Crystal record: ZrTaS4 (Cm)

ZrTaS4 was built from ZrMoS4 (Cm; itself made from MoS2 by substitution) by replacing Mo by Ta.

Our DFT code relaxed the cell in r2SCAN+D3(BJ), with our DFT code's soft PAW datasets, plane waves to 500 eV, Gaussian smearing of 0.1 eV. A copy was also relaxed with the hybrid HSE06+D3(BJ) (our DFT code) and rVV10 (our DFT code).

Computing times, on virtual CPUs of a shared AMD EPYC server
Method | k-points | One run
r2SCAN+D3(BJ) (our DFT code) | 10×6×10 | 1.7 min on 1 CPU
rVV10 (our DFT code) | 10×6×10 | 72 s on 1 CPU
r2SCAN (our DFT code) | 10×6×10 | 71 s on 1 CPU
r2SCAN-L (VASP) | 10×6×10 | not given
HISS (our DFT code) | 8×5×8 | 1.8 min on 4 CPUs
HSE06+D3(BJ) (our DFT code) | 8×5×8 | 56 s on 4 CPUs
One run is the wall time to compute the 6-atom cell from scratch, at fixed geometry with those k-points, plus any analysis of its bands, orbitals and charges, which differs between methods.

The formation energy's elemental references include the S8 molecule. HSE06+D3(BJ) (our DFT code): In tests on layered crystals, this functional made a layer's own lattice about 1% too small, and put the layers about 3% too close. HSE06+D3(BJ) tends to make a metal's bands too wide and its moments too large, so a GGA is often nearer to measurement. The density of states is a broadened average over interpolated bands, and can be 20% or more from the value at the Fermi level itself.

data_ZrTaS4
_symmetry_space_group_name_H-M 'Cm'
_symmetry_Int_Tables_number 8
_cell_length_a 12.401
_cell_length_b 3.417
_cell_length_c 5.989
_cell_angle_alpha 90
_cell_angle_beta 99.44
_cell_angle_gamma 90
loop_
_atom_site_label
_atom_site_fract_x
_atom_site_fract_y
_atom_site_fract_z
S1 0.8746 0 0.3025
S2 0.1256 0 0.3874
S3 0.3711 0 0.776
S4 0.6298 0 0.8639
Zr1 0.0004 0 0.997
Ta1 0.5006 0 0.5072

Formation energy (eV/atom): r2SCAN+D3(BJ) gives −1.422, HSE06+D3(BJ) gives −1.413, rVV10 gives −1.286
Volume per atom (Å³): r2SCAN+D3(BJ) gives 20.87, HSE06+D3(BJ) gives 19.63, rVV10 gives 21.36
Bulk modulus (GPa): HSE06+D3(BJ) gives 57, rVV10 gives 47
Density of states at E_F (states/eV per atom): r2SCAN+D3(BJ) gives 0.83, HSE06+D3(BJ) gives 0.42, rVV10 gives 0.89

It has no band gap in r2SCAN+D3(BJ), and the states at the Fermi level are mainly Ta d and Zr d. It has none in HISS or HSE06+D3(BJ) either.

At 0 K, r2SCAN+D3(BJ) finds no imaginary vibration at the zone centre.